Cubic Eu6Ir6P17 from first principles

The starting structure is that of La6Pd6P17 (I-43m), with La replaced by Eu, and Pd replaced by Ir.

Method
VASP relaxed the atoms and the lattice in PBE+U, with PBE PAW potentials (P, Eu, Ir), a 520 eV cutoff, Gaussian smearing of 0.1 eV, U = 6 eV on Eu f and 4×4×4 k-points along the computed cell's own vectors. The spins are collinear and spin–orbit coupling is left out, so no moment has an orbital part. An atom's moment is the part within a sphere round it, so the atoms' moments needn't add up to the cell's. In a test, a search of spin orders like the one below ended with antiparallel spins for three in four known antiferromagnets, and with parallel ones for seven in eight ferromagnets.

Computing times, on virtual CPUs of a shared Intel Xeon server
Method | k-points | Work | Runs | Total CPU time
PBE+U (VASP) | 4×4×4 | 1 cell of 29 atoms, relaxed | 6 | 37 h
A total includes any relaxation, mostly from another method's geometry, and further runs for band edges, spin states, other properties or references, whose cells and meshes can differ.

The PBE+U formation energy is against the pure elements, each relaxed by the same method, and has no fitted corrections. In a test on known compounds, such values lay typically 0.05 eV per atom from measured enthalpies, and over 0.18 in one case of ten. It doesn't show whether the crystal is stable against other compounds.

Structure
The crystal is cubic (I-43m). Its 29-atom cell in JSON:
{"lattice_angstrom": [[-5.2736, 5.2736, 5.2736], [5.2736, -5.2736, 5.2736], [5.2736, 5.2736, -5.2736]], "species": ["P", "P", "P", "P", "P", "P", "P", "P", "P", "P", "P", "P", "P", "P", "P", "P", "P", "Eu", "Eu", "Eu", "Eu", "Eu", "Eu", "Ir", "Ir", "Ir", "Ir", "Ir", "Ir"], "fractional": [[0.6283, 0.4014, 0.6283], [0.773, 0.0, 0.3717], [0.3717, 0.0, 0.773], [0.773, 0.3717, 0.0], [0.227, 0.227, 0.5986], [0.5986, 0.227, 0.227], [0.0, 0.3717, 0.773], [0.0, 0.773, 0.3717], [0.3717, 0.773, 0.0], [0.6283, 0.6283, 0.4014], [0.4014, 0.6283, 0.6283], [0.227, 0.5986, 0.227], [0.4337, 0.4337, 0.4337], [0.0, 0.0, 0.5663], [0.5663, 0.0, 0.0], [0.0, 0.5663, 0.0], [0.0, 0.0, 0.0], [0.2894, 0.2894, 0.0], [0.0, 0.7106, 0.7106], [0.0, 0.2894, 0.2894], [0.2894, 0.0, 0.2894], [0.7106, 0.0, 0.7106], [0.7106, 0.7106, 0.0], [0.25, 0.75, 0.5], [0.5, 0.25, 0.75], [0.5, 0.75, 0.25], [0.25, 0.5, 0.75], [0.75, 0.5, 0.25], [0.75, 0.25, 0.5]]}

Spin moments in μB, in the same order of atoms:
PBE+U: −0.02 −0.02 −0.02 −0.02 −0.02 −0.02 −0.02 −0.02 −0.02 −0.02 −0.02 −0.02 −0.01 −0.01 −0.01 −0.01 −0.14 6.68 6.68 6.68 6.68 6.68 6.68 −0.04 −0.04 −0.04 −0.04 −0.04 −0.04

Results
Net spin moment of the 29-atom cell: PBE+U gives 41.14 μB
Formation energy: PBE+U gives −0.714 eV/atom
Volume: PBE+U gives 20.23 Å³ per atom

In PBE+U the state given has parallel spins, and no gap or one of under 0.1 eV. Its spins started with sizes of 7 μB on Eu. The crystal was first relaxed from a start with parallel spins, and two other patterns of signs were then tried at that geometry. The first state is the one given. The nearest other had antiparallel spins that don't cancel, with a net moment of 27.42 μB for this cell, and lay within 1 meV per atom of Eu of it, above or below. So small a difference leaves the true order open. The relaxation kept the symmetry of the atoms and their starting spins. Any distortions of under 0.02 Å were then averaged out.